Tetragonal CaMnAsH from first principles

The starting structure is a calculated one, made by putting other elements into a structure from the Materials Project or the Crystallography Open Database and relaxing it with the learned potential PET-OMat.

How was it computed?
Structure relaxed by PBEsol in the program VASP. Also run on that structure: the hybrid HSE06 (VASP).

Computing times, on virtual CPUs of a shared Intel Xeon server
Method | k-points | One run
PBEsol (VASP) | 10×10×5 | not given
v2-sregTM (VASP) | 10×10×5 | not given
r2SCAN (GPAW) | 10×10×5 | 4 min on 8 CPUs
HSE06 (VASP) | 8×8×4 | not given
PBEsol+DMFT (w2dynamics) | 10×10×4 | not given
One run is the wall time to compute the 8-atom cell from scratch, at fixed geometry with those k-points, plus any analysis of its bands, orbitals and charges, which differs between methods. HSE06 (VASP) takes its exact exchange from every second k-point along each axis. DMFT's k-points and times are for primitive cells, which can have fewer atoms, and one run covers its bands and all the iterations of its loop.

The formation energy's elemental references include antiferromagnetic fcc Mn. The anisotropy is the energy with the spins across an axis, as a mean over such directions, less that with them along it. Here that axis is the crystal's main axis of symmetry. It is the spin-orbit part alone, with no dipolar or shape energy, for a perfectly ordered crystal at 0 K, from the magnetic force theorem on a finer k-mesh than the one listed (in the first method, 17×17×8). In tests on 17 metals, PBEsol gave the measured sign for 16, but came within a factor of two for only 10. HSE06 tends to make a metal's bands too wide and its moments too large, so a GGA is often nearer to measurement. Bulk CaMnAsH was computed with parallel spins. At its relaxed geometry under PBEsol, the lower of two antiparallel starts ends within 15 meV per magnetic atom, so the true order is left open.

Where are the atoms?
The crystal is tetragonal (P4/nmm). Its primitive cell in fractional coordinates:
a, b, c = 3.787, 3.787, 8.148 Å; α, β, γ = 90°, 90°, 90°
H 0 0 0.5
H 0.5 0.5 0.5
Ca 0.5 0 0.3525
Ca 0 0.5 0.6475
Mn 0 0 0
Mn 0.5 0.5 0
As 0.5 0 0.8227
As 0 0.5 0.1773

What does the calculation predict?
Property | Method and value
Formation energy (eV/atom) | PBEsol gives −0.649
Spin moment per atom (μB) | PBEsol gives 0.41, HSE06 gives 0.68
Volume per atom (Å³) | PBEsol gives 14.61
Magnetocrystalline anisotropy (positive for an easy axis), in meV/atom | PBEsol gives 0.071

It has no band gap in PBEsol, and the states at the Fermi level are mainly Mn d. It has none in HSE06 either. Dynamical mean-field theory (PBEsol+DMFT in w2dynamics; U = 6 eV and J = 0.76 eV on Mn d; a static U of 2 eV on As p) describes the paramagnet at 600 K. Such results depend on U and J, and some true Mott insulators stay metals. The paramagnet is a bad metal, in which d electrons of Mn scatter too strongly to form quasiparticles, so it has no mass enhancement. It has unscreened d moments of up to 2.2 μB.

What is known of its stability?
At 0 K, PBEsol finds no imaginary vibration at the zone centre.